Relaxed structures: SnGe3

Films of SnGe3 with (11-20) faces were cut to different thicknesses. Hydrogen caps every broken bond. The in-plane lattice was held at the bulk's, and all atoms relaxed.

The (11-20) surface of SnGe3 (P3m1), 10.4 Å film, hydrogen-capped, relaxed in PBEsol:
28
Lattice="6.8756 0 0 0 7.193 0 0 0 24.1112" pbc="T T F"
H 6.811 2.683 6.368
H 0.207 6.809 6.543
H 3.621 6.601 6.845
H 3.168 2.995 6.854
Sn 6.43 3.587 7.795
Ge 0.549 5.994 7.818
Ge 3.813 3.642 8.114
Ge 2.984 5.952 8.106
Ge 0.527 2.416 9.922
Sn 6.44 7.186 9.928
Ge 3.786 0.015 10.056
Ge 2.995 2.383 10.054
Ge 3.777 3.603 12.056
Sn 6.437 3.587 12.056
Ge 0.525 6.008 12.056
Ge 3 5.988 12.056
Ge 3.786 0.015 14.055
Ge 2.995 2.383 14.058
Ge 0.527 2.416 14.189
Sn 6.44 7.186 14.184
Ge 3.813 3.642 15.997
Ge 2.984 5.952 16.005
Sn 6.43 3.587 16.317
Ge 0.549 5.994 16.293
H 3.168 2.995 17.258
H 3.621 6.601 17.266
H 0.207 6.809 17.568
H 6.811 2.683 17.743
